Relaxed structures: SrIn5

Films of SrIn5 were cut with (10-10) or (11-20) faces. Each has the bulk's composition, and bare surfaces. The in-plane lattice was held at the bulk's, and all atoms relaxed.

SrIn5 (P6/mmm), relaxed in r2SCAN+SOC:
{"group": "P6/mmm", "cell": {"a": 5.201, "c": 7.095}, "sites": [["In", "1b", 0, 0, 0.5], ["In", "4h", "1/3", "2/3", 0.2774], ["Sr", "1a", 0, 0, 0]]}

The (10-10) surface of SrIn5 (P6/mmm), 9.0 Å film, relaxed in r2SCAN+SOC:
12
Lattice="5.2009 0 0 0 7.0957 0 0 0 20.4603" pbc="T T F"
In 0 2.071 6.569
In 0 5.025 6.569
Sr 2.6 0 8.012
In 2.6 3.548 7.982
In 0 2.01 9.538
In 0 5.086 9.538
In 2.6 2.01 10.922
In 2.6 5.086 10.922
Sr 0 0 12.448
In 0 3.548 12.479
In 2.6 2.071 13.891
In 2.6 5.025 13.891

The (11-20) surface of SrIn5 (P6/mmm), 10.3 Å film, relaxed in r2SCAN:
24
Lattice="7.0927 0 0 0 9.0163 0 0 0 20.7529" pbc="T T F"
In 2.016 1.54 6.488
In 5.077 1.54 6.488
In 2.016 7.476 6.488
In 5.077 7.476 6.488
In 3.546 4.508 6.642
Sr 0 4.508 6.698
Sr 0 0 9.049
In 3.546 0 9.105
In 1.989 3.002 9.128
In 5.104 3.002 9.128
In 1.989 6.014 9.128
In 5.104 6.014 9.128
In 1.989 1.506 11.625
In 5.104 1.506 11.625
In 3.546 4.508 11.648
In 1.989 7.51 11.625
In 5.104 7.51 11.625
Sr 0 4.508 11.704
Sr 0 0 14.055
In 3.546 0 14.111
In 2.016 2.968 14.265
In 5.077 2.968 14.265
In 2.016 6.048 14.265
In 5.077 6.048 14.265

The (11-20) surface of SrIn5 (P6/mmm), 10.3 Å film, relaxed in PBEsol:
24
Lattice="6.9144 0 0 0 8.9548 0 0 0 20.7529" pbc="T T F"
In 1.91 1.534 6.484
In 5.005 1.534 6.484
In 1.91 7.421 6.484
In 5.005 7.421 6.484
Sr 0 4.477 6.633
In 3.457 4.477 6.691
Sr 0 0 9.05
In 3.457 0 9.109
In 1.868 2.979 9.128
In 5.046 2.979 9.128
In 1.868 5.976 9.128
In 5.046 5.976 9.128
In 1.868 1.498 11.625
In 5.046 1.498 11.625
In 3.457 4.477 11.644
In 1.868 7.457 11.625
In 5.046 7.457 11.625
Sr 0 4.477 11.702
Sr 0 0 14.12
In 3.457 0 14.062
In 1.91 2.943 14.269
In 5.005 2.943 14.269
In 1.91 6.011 14.269
In 5.005 6.011 14.269

The (11-20) surface of SrIn5 (P6/mmm), 10.3 Å film, relaxed in r2SCAN+SOC:
24
Lattice="7.0957 0 0 0 9.0082 0 0 0 20.7529" pbc="T T F"
In 2.016 1.538 6.489
In 5.08 1.538 6.489
In 2.016 7.471 6.489
In 5.08 7.471 6.489
In 3.548 4.504 6.635
Sr 0 4.504 6.694
Sr 0 0 9.051
In 3.548 0 9.105
In 1.989 3 9.129
In 5.106 3 9.129
In 1.989 6.008 9.129
In 5.106 6.008 9.129
In 1.989 1.504 11.624
In 5.106 1.504 11.624
In 3.548 4.504 11.648
In 1.989 7.504 11.624
In 5.106 7.504 11.624
Sr 0 4.504 11.702
Sr 0 0 14.059
In 3.548 0 14.118
In 2.016 2.967 14.263
In 5.08 2.967 14.263
In 2.016 6.042 14.263
In 5.08 6.042 14.263
